Relaxed structures: Pb5SSe2Te2

One point defect at a time was put into Pb5SSe2Te2: Se vacancy; Se-on-Pb antisite (next to 2 S and 4 Te). The perfect cell has 30 atoms. Its lattice was held, and the atoms relaxed.

Pb5SSe2Te2 (Immm), relaxed in PBEsol:
{"group": "Immm", "cell": {"a": 4.38, "b": 6.222, "c": 21.911}, "sites": [["Pb", "2a", 0, 0, 0], ["Pb", "4i", 0, 0, 0.2107], ["Pb", "4i", 0, 0, 0.407], ["S", "2d", 0, 0.5, 0], ["Se", "4j", 0, 0.5, 0.1939], ["Te", "4j", 0, 0.5, 0.3954]]}

Pb5SSe2Te2 (Immm), relaxed in r2SCAN:
{"group": "Immm", "cell": {"a": 4.437, "b": 6.308, "c": 22.203}, "sites": [["Pb", "2a", 0, 0, 0], ["Pb", "4i", 0, 0, 0.2104], ["Pb", "4i", 0, 0, 0.4066], ["S", "2d", 0, 0.5, 0], ["Se", "4j", 0, 0.5, 0.1949], ["Te", "4j", 0, 0.5, 0.3959]]}

A neutral Se vacancy in Pb5SSe2Te2 (Immm), 30-atom cell, relaxed in HSE06 (doubtful: a reported test of magnetic order or of stability may not show what is said of it):
29
Lattice="4.4273 6.299 0 8.8546 -6.299 0 2.2137 3.1495 -11.0874" pbc="T T T"
S 6.662 0.051 -11.077
S 6.62 6.248 -11.077
Pb 11.08 -2.928 -11.041
Pb 11.056 2.928 -11.041
Pb 8.583 0 -9.02
Pb 4.699 6.299 -9.02
Pb 8.855 6.299 -8.958
Te 8.876 3.132 -8.782
Te 13.282 3.15 -8.758
Te 4.406 3.167 -8.782
Se 6.632 -0.015 -6.769
Se 6.65 6.314 -6.769
Pb 11.066 -3.137 -6.365
Pb 6.641 3.15 -6.425
Pb 11.07 3.137 -6.365
Pb 9.066 -0.001 -4.728
Pb 13.071 0.001 -4.728
Pb 4.427 0 -4.573
Se 8.855 -3.15 -4.334
Se 8.84 3.127 -4.33
Se 4.442 3.172 -4.33
Te 2.17 -0.008 -2.336
Te 6.684 0.008 -2.336
Te 11.068 0 -2.318
Pb 6.631 -3.136 -2.069
Pb 2.224 3.136 -2.069
Pb 6.641 3.15 -2.077
S 8.855 -3.15 -0.065
Pb 4.427 0 -0.069

A neutral Se vacancy in Pb5SSe2Te2 (Immm), 30-atom cell, relaxed in PBEsol (doubtful: a reported test of magnetic order or of stability may not show what is said of it):
29
Lattice="4.3798 6.2221 0 8.7596 -6.2221 0 2.1899 3.111 -10.9554" pbc="T T T"
Pb 10.951 -3.04 -10.927
S 6.597 0.011 -10.922
S 10.949 0 -10.946
Pb 10.948 3.04 -10.927
S 6.543 6.212 -10.922
Pb 8.666 -0.003 -8.928
Pb 4.473 6.225 -8.928
Pb 8.76 6.222 -8.891
Te 4.392 3.122 -8.674
Te 8.747 3.1 -8.674
Te 13.139 3.111 -8.634
Se 6.576 -0.03 -6.684
Se 6.563 6.252 -6.684
Pb 2.198 3.089 -6.308
Pb 6.57 3.111 -6.321
Pb 10.941 3.133 -6.308
Pb 8.911 0.002 -4.694
Pb 12.988 -0.002 -4.694
Pb 4.38 0 -4.574
Se 8.76 -3.111 -4.258
Se 4.382 3.13 -4.238
Se 8.758 3.092 -4.238
Te 2.115 -0.008 -2.35
Te 6.644 0.008 -2.35
Te 10.949 0 -2.287
Pb 6.582 -3.105 -2.034
Pb 10.938 -3.117 -2.034
Pb 6.57 3.111 -2.03
Pb 4.38 0 -0.076

A neutral Se vacancy in Pb5SSe2Te2 (Immm), 30-atom cell, relaxed in r2SCAN (doubtful: a reported test of magnetic order or of stability may not show what is said of it):
29
Lattice="4.437 6.3081 0 8.874 -6.3081 0 2.2185 3.154 -11.1017" pbc="T T T"
Pb 11.103 -2.954 -11.06
S 6.682 0.04 -11.084
Pb 11.082 2.954 -11.06
S 6.629 6.269 -11.084
Pb 8.622 -0.001 -9.027
Pb 4.689 6.309 -9.027
Pb 8.874 6.308 -8.978
Te 8.892 3.138 -8.794
Te 4.419 3.17 -8.794
Te 13.311 3.154 -8.765
Se 6.646 -0.021 -6.777
Se 6.665 6.329 -6.777
Pb 11.093 -3.136 -6.373
Pb 11.092 3.136 -6.373
Pb 6.656 3.154 -6.426
Pb 9.082 -0.001 -4.748
Pb 13.103 0.001 -4.748
Pb 4.437 0 -4.59
Se 8.874 -3.154 -4.336
Se 8.858 3.133 -4.328
Se 4.453 3.175 -4.328
Te 2.173 -0.008 -2.345
Te 6.701 0.008 -2.345
Te 11.093 0 -2.325
Pb 6.654 -3.141 -2.065
Pb 2.22 3.141 -2.065
Pb 6.656 3.154 -2.084
S 8.874 -3.154 -0.055
Pb 4.437 0 -0.07

A neutral Se-on-Pb antisite (next to 2 S and 4 Te) in Pb5SSe2Te2 (Immm), 30-atom cell, relaxed in HSE06 (doubtful: a reported test of magnetic order or of stability may not show what is said of it):
{"group": "C2/m", "cell": {"a": 7.699, "b": 22.175, "c": 10.867, "beta": 90.33}, "sites": [["Pb", "4g", 0, 0.209, 0], ["Pb", "4g", 0, 0.4067, 0], ["Pb", "4i", 0.1739, 0.5, 0.6648], ["Pb", "8j", 0.1639, 0.29, 0.6659], ["Pb", "8j", 0.1769, 0.0882, 0.6717], ["S", "2c", 0, 0, 0.5], ["S", "4i", 0.1308, 0.5, 0.1938], ["Se", "2a", 0, 0, 0], ["Se", "4h", 0, 0.2022, 0.5], ["Se", "8j", 0.1626, 0.3061, 0.1643], ["Te", "4h", 0, 0.3931, 0.5], ["Te", "8j", 0.147, 0.0926, 0.1484]]}

A neutral Se-on-Pb antisite (next to 2 S and 4 Te) in Pb5SSe2Te2 (Immm), 30-atom cell, relaxed in PBEsol (doubtful: a reported test of magnetic order or of stability may not show what is said of it):
{"group": "C2/m", "cell": {"a": 7.609, "b": 21.911, "c": 10.745, "beta": 90.24}, "sites": [["Pb", "4g", 0, 0.2101, 0], ["Pb", "4g", 0, 0.4099, 0], ["Pb", "4i", 0.1731, 0.5, 0.6627], ["Pb", "8j", 0.168, 0.2898, 0.6686], ["Pb", "8j", 0.1746, 0.0892, 0.6702], ["S", "2c", 0, 0, 0.5], ["S", "4i", 0.1302, 0.5, 0.1883], ["Se", "2a", 0, 0, 0], ["Se", "4h", 0, 0.1994, 0.5], ["Se", "8j", 0.1645, 0.3066, 0.1658], ["Te", "4h", 0, 0.3926, 0.5], ["Te", "8j", 0.1485, 0.0942, 0.1501]]}

A neutral Se-on-Pb antisite (next to 2 S and 4 Te) in Pb5SSe2Te2 (Immm), 30-atom cell, relaxed in r2SCAN (doubtful: a reported test of magnetic order or of stability may not show what is said of it):
{"group": "C2/m", "cell": {"a": 7.712, "b": 22.203, "c": 10.888, "beta": 90.28}, "sites": [["Pb", "4g", 0, 0.2093, 0], ["Pb", "4g", 0, 0.4078, 0], ["Pb", "4i", 0.1745, 0.5, 0.6638], ["Pb", "8j", 0.1643, 0.2896, 0.6664], ["Pb", "8j", 0.177, 0.0883, 0.6719], ["S", "2c", 0, 0, 0.5], ["S", "4i", 0.1296, 0.5, 0.1927], ["Se", "2a", 0, 0, 0], ["Se", "4h", 0, 0.2015, 0.5], ["Se", "8j", 0.1629, 0.3062, 0.1646], ["Te", "4h", 0, 0.3929, 0.5], ["Te", "8j", 0.1482, 0.0934, 0.1498]]}
